Relaxed structures: CoPt4

In CoPt4, one Pt atom in 24 was replaced by Al or Ag. All runs used one cell of 30 atoms, in which the atoms and the lattice relaxed.

CoPt4 (C2/m), spin-polarized, relaxed in r2SCAN:
{"group": "C2/m", "cell": {"a": 8.675, "b": 3.897, "c": 6.134, "beta": 134.99}, "sites": [["Co", "2a", 0, 0, 0], ["Pt", "4i", 0.1035, 0.5, 0.4013], ["Pt", "4i", 0.2023, 0, 0.8057]]}

CoPt4 (C2/m), spin-polarized, relaxed in PBEsol:
{"group": "C2/m", "cell": {"a": 8.615, "b": 3.849, "c": 6.09, "beta": 134.98}, "sites": [["Co", "2a", 0, 0, 0], ["Pt", "4i", 0.1035, 0.5, 0.8064], ["Pt", "4i", 0.203, 0, 0.5995]]}

Al substituting for Pt in CoPt4 (C2/m), 1 in 24, spin-polarized, relaxed in r2SCAN:
30
Lattice="-3.0523 3.0723 -5.8224 3.0523 -3.0723 -5.8224 -6.1137 -6.1538 0" pbc="T T T"
Pt -5.432 -4.321 -9.746
Co -3.05 -3.044 -9.66
Pt -0.624 -1.83 -9.706
Co -6.101 -6.154 -7.765
Pt -3.694 -4.926 -7.761
Pt -1.251 -3.706 -7.765
Pt -4.912 -2.436 -7.755
Pt 1.253 -2.444 -7.771
Pt -7.349 -3.69 -7.709
Pt -2.44 -1.235 -7.749
Pt -4.269 -6.808 -5.822
Pt -1.778 -5.554 -5.822
Pt -5.455 -4.301 -5.822
Pt 0.613 -4.319 -5.822
Co -3.066 -3.059 -5.822
Al -6.734 -1.882 -5.822
Pt -0.622 -1.833 -5.822
Pt -4.415 -0.642 -5.822
Pt -1.805 0.62 -5.822
Co -3.078 3.038 -5.822
Co -6.101 -6.154 -3.879
Pt -3.694 -4.926 -3.884
Pt -7.349 -3.69 -3.936
Pt -1.251 -3.706 -3.88
Pt -4.912 -2.436 -3.889
Pt 1.253 -2.444 -3.874
Pt -2.44 -1.235 -3.896
Co -3.05 -3.044 -1.984
Pt -5.432 -4.321 -1.899
Pt -0.624 -1.83 -1.938

Al substituting for Pt in CoPt4 (C2/m), 1 in 24, spin-polarized, relaxed in PBEsol:
30
Lattice="-3.0327 3.0448 -5.764 3.0327 -3.0448 -5.764 -6.0758 -6.1 0" pbc="T T T"
Pt -5.406 -4.287 -9.642
Co -3.022 -3.026 -9.576
Pt -0.622 -1.811 -9.603
Co -6.065 -6.094 -7.686
Pt -3.668 -4.872 -7.68
Pt -1.244 -3.68 -7.683
Pt -4.877 -2.419 -7.678
Pt 1.245 -2.419 -7.691
Pt -2.424 -1.232 -7.673
Pt -7.313 -3.66 -7.641
Pt -4.251 -6.742 -5.764
Pt -1.754 -5.512 -5.764
Pt -5.433 -4.269 -5.764
Pt 0.62 -4.286 -5.764
Co 2.996 -3.07 -5.764
Co -3.057 -3.024 -5.764
Al -6.692 -1.848 -5.764
Pt -0.622 -1.813 -5.764
Pt -4.364 -0.645 -5.764
Pt -1.796 0.619 -5.764
Pt -7.313 -3.66 -3.887
Pt -4.877 -2.419 -3.85
Pt -2.424 -1.232 -3.855
Co -6.065 -6.094 -3.842
Pt -3.668 -4.872 -3.848
Pt -1.244 -3.68 -3.845
Pt 1.245 -2.419 -3.837
Co -3.022 -3.026 -1.952
Pt -5.406 -4.287 -1.886
Pt -0.622 -1.811 -1.925

Ag substituting for Pt in CoPt4 (C2/m), 1 in 24, spin-polarized, relaxed in r2SCAN:
30
Lattice="-3.0744 3.0717 -5.8515 3.0744 -3.0717 -5.8515 -6.1424 -6.137 0" pbc="T T T"
Pt -0.632 -1.832 -9.755
Pt -5.526 -4.303 -9.727
Co -3.064 -3.039 -9.716
Co -6.138 -6.138 -7.799
Pt -3.711 -4.913 -7.818
Pt -7.4 -3.693 -7.794
Pt -1.247 -3.701 -7.802
Pt -4.886 -2.436 -7.806
Pt 1.241 -2.449 -7.796
Pt -2.427 -1.231 -7.799
Pt -4.287 -6.797 -5.852
Pt -1.856 -5.486 -5.852
Pt -5.485 -4.324 -5.852
Pt 0.618 -4.34 -5.852
Co -3.082 -3.06 -5.852
Co 3.04 -3.102 -5.852
Ag -6.775 -1.807 -5.852
Pt -0.629 -1.828 -5.852
Pt -4.292 -0.628 -5.852
Pt -1.803 0.65 -5.852
Co -6.138 -6.138 -3.904
Pt -3.711 -4.913 -3.885
Pt -7.4 -3.693 -3.909
Pt -1.247 -3.701 -3.901
Pt -4.886 -2.436 -3.897
Pt 1.241 -2.449 -3.907
Pt -2.427 -1.231 -3.904
Pt -5.526 -4.303 -1.976
Co -3.064 -3.039 -1.987
Pt -0.632 -1.832 -1.948

Ag substituting for Pt in CoPt4 (C2/m), 1 in 24, spin-polarized, relaxed in PBEsol:
30
Lattice="-3.0553 3.0479 -5.7789 3.0553 -3.0479 -5.7789 -6.1003 -6.0855 0" pbc="T T T"
Pt -5.485 -4.27 -9.615
Co -3.036 -3.012 -9.598
Pt -0.626 -1.812 -9.634
Co -6.095 -6.084 -7.703
Pt -3.683 -4.86 -7.718
Pt -7.357 -3.664 -7.698
Pt -1.24 -3.674 -7.706
Pt -4.852 -2.417 -7.708
Pt 1.239 -2.428 -7.701
Pt -2.412 -1.228 -7.701
Pt -4.266 -6.734 -5.779
Pt -1.825 -5.448 -5.779
Pt -5.455 -4.287 -5.779
Pt 0.622 -4.306 -5.779
Co 3.014 -3.074 -5.779
Co -3.064 -3.033 -5.779
Ag -6.733 -1.794 -5.779
Pt -0.625 -1.811 -5.779
Pt -4.279 -0.629 -5.779
Pt -1.796 0.639 -5.779
Co -6.095 -6.084 -3.854
Pt -7.357 -3.664 -3.859
Pt -1.24 -3.674 -3.852
Pt 1.239 -2.428 -3.857
Pt -2.412 -1.228 -3.857
Pt -3.683 -4.86 -3.84
Pt -4.852 -2.417 -3.85
Co -3.036 -3.012 -1.96
Pt -5.485 -4.27 -1.943
Pt -0.626 -1.812 -1.924
